Relaxed structures: HfZr2

In HfZr2, one Zr atom in 24 (next to 6 Hf and 6 Zr) was replaced by Mn, Nb or Ta. All runs used one cell of 36 atoms, in which the atoms and the lattice relaxed.

HfZr2 (P-62m), relaxed in r2SCAN:
{"group": "P-62m", "cell": {"a": 5.593, "c": 5.121}, "sites": [["Hf", "2c", "1/3", "2/3", 0], ["Zr", "1a", 0, 0, 0], ["Zr", "3g", 0, 0.6628, 0.5]]}

HfZr2 (P-62m), relaxed in PBEsol:
{"group": "P-62m", "cell": {"a": 5.506, "c": 5.072}, "sites": [["Hf", "2c", "1/3", "2/3", 0], ["Zr", "1a", 0, 0, 0], ["Zr", "3g", 0, 0.3364, 0.5]]}

HfZr2 (P-62m), relaxed in HSE06:
{"group": "P-62m", "cell": {"a": 5.608, "c": 5.128}, "sites": [["Hf", "2c", "1/3", "2/3", 0], ["Zr", "1a", 0, 0, 0], ["Zr", "3g", 0, 0.6641, 0.5]]}

Mn substituting for Zr (next to 6 Hf and 6 Zr) in HfZr2 (P-62m), 1 in 24, spin-polarized, relaxed in r2SCAN:
{"group": "P-6m2", "cell": {"a": 9.662, "c": 10.207}, "sites": [["Hf", "6l", 0.3312, 0.0033, 0], ["Hf", "6m", 0.0013, 0.3333, 0.5], ["Mn", "1a", 0, 0, 0], ["Zr", "1b", 0, 0, 0.5], ["Zr", "1c", "1/3", "2/3", 0], ["Zr", "1d", "1/3", "2/3", 0.5], ["Zr", "1e", "2/3", "1/3", 0], ["Zr", "1f", "2/3", "1/3", 0.5], ["Zr", "6n", 0.1084, 0.5542, 0.2485], ["Zr", "6n", 0.1103, 0.2205, 0.2469], ["Zr", "6n", 0.4429, 0.2215, 0.2516]]}

Mn substituting for Zr (next to 6 Hf and 6 Zr) in HfZr2 (P-62m), 1 in 24, spin-polarized, relaxed in PBEsol:
{"group": "P-6m2", "cell": {"a": 9.498, "c": 10.11}, "sites": [["Hf", "6l", 0.3306, 0.0034, 0], ["Hf", "6m", 0.0016, 0.3331, 0.5], ["Mn", "1a", 0, 0, 0], ["Zr", "1b", 0, 0, 0.5], ["Zr", "1c", "1/3", "2/3", 0], ["Zr", "1d", "1/3", "2/3", 0.5], ["Zr", "1e", "2/3", "1/3", 0], ["Zr", "1f", "2/3", "1/3", 0.5], ["Zr", "6n", 0.109, 0.5545, 0.2482], ["Zr", "6n", 0.1094, 0.2189, 0.2458], ["Zr", "6n", 0.4432, 0.2216, 0.2515]]}

Nb substituting for Zr (next to 6 Hf and 6 Zr) in HfZr2 (P-62m), 1 in 24, relaxed in r2SCAN:
{"group": "P-6m2", "cell": {"a": 9.658, "c": 10.233}, "sites": [["Hf", "6l", 0.3309, 0.0014, 0], ["Hf", "6m", 0.0005, 0.3338, 0.5], ["Nb", "1a", 0, 0, 0], ["Zr", "1b", 0, 0, 0.5], ["Zr", "1c", "1/3", "2/3", 0], ["Zr", "1d", "1/3", "2/3", 0.5], ["Zr", "1e", "2/3", "1/3", 0], ["Zr", "1f", "2/3", "1/3", 0.5], ["Zr", "6n", 0.1092, 0.5546, 0.2486], ["Zr", "6n", 0.1102, 0.2205, 0.2479], ["Zr", "6n", 0.4427, 0.2214, 0.2504]]}

Nb substituting for Zr (next to 6 Hf and 6 Zr) in HfZr2 (P-62m), 1 in 24, relaxed in PBEsol:
{"group": "P-6m2", "cell": {"a": 9.51, "c": 10.133}, "sites": [["Hf", "6l", 0.3307, 0.0013, 0], ["Hf", "6m", 0.0005, 0.3339, 0.5], ["Nb", "1a", 0, 0, 0], ["Zr", "1b", 0, 0, 0.5], ["Zr", "1c", "1/3", "2/3", 0], ["Zr", "1d", "1/3", "2/3", 0.5], ["Zr", "1e", "2/3", "1/3", 0], ["Zr", "1f", "2/3", "1/3", 0.5], ["Zr", "6n", 0.1097, 0.5549, 0.2487], ["Zr", "6n", 0.1101, 0.2203, 0.2481], ["Zr", "6n", 0.443, 0.2215, 0.2504]]}

Ta substituting for Zr (next to 6 Hf and 6 Zr) in HfZr2 (P-62m), 1 in 24, relaxed in r2SCAN:
{"group": "P-6m2", "cell": {"a": 9.656, "c": 10.233}, "sites": [["Hf", "6l", 0.3299, 0.0013, 0], ["Hf", "6m", 0.0006, 0.3338, 0.5], ["Ta", "1a", 0, 0, 0], ["Zr", "1b", 0, 0, 0.5], ["Zr", "1c", "1/3", "2/3", 0], ["Zr", "1d", "1/3", "2/3", 0.5], ["Zr", "1e", "2/3", "1/3", 0], ["Zr", "1f", "2/3", "1/3", 0.5], ["Zr", "6n", 0.1091, 0.5545, 0.2485], ["Zr", "6n", 0.1099, 0.2198, 0.2473], ["Zr", "6n", 0.4432, 0.2216, 0.2506]]}

Ta substituting for Zr (next to 6 Hf and 6 Zr) in HfZr2 (P-62m), 1 in 24, relaxed in PBEsol:
{"group": "P-6m2", "cell": {"a": 9.509, "c": 10.132}, "sites": [["Hf", "6l", 0.0012, 0.3298, 0], ["Hf", "6m", 0.3339, 0.0005, 0.5], ["Ta", "1a", 0, 0, 0], ["Zr", "1b", 0, 0, 0.5], ["Zr", "1c", "1/3", "2/3", 0], ["Zr", "1d", "1/3", "2/3", 0.5], ["Zr", "1e", "2/3", "1/3", 0], ["Zr", "1f", "2/3", "1/3", 0.5], ["Zr", "6n", 0.2198, 0.1099, 0.2475], ["Zr", "6n", 0.2218, 0.4435, 0.2505], ["Zr", "6n", 0.5548, 0.1096, 0.2486]]}

Ta substituting for Zr (next to 6 Hf and 6 Zr) in HfZr2 (P-62m), 1 in 24, relaxed in HSE06:
{"group": "P-6m2", "cell": {"a": 9.685, "c": 10.239}, "sites": [["Hf", "6l", 0.3305, 0.0012, 0], ["Hf", "6m", 0.0004, 0.3337, 0.5], ["Ta", "1a", 0, 0, 0], ["Zr", "1b", 0, 0, 0.5], ["Zr", "1c", "1/3", "2/3", 0], ["Zr", "1d", "1/3", "2/3", 0.5], ["Zr", "1e", "2/3", "1/3", 0], ["Zr", "1f", "2/3", "1/3", 0.5], ["Zr", "6n", 0.1096, 0.2191, 0.2476], ["Zr", "6n", 0.1098, 0.5549, 0.2487], ["Zr", "6n", 0.4443, 0.2221, 0.2504]]}
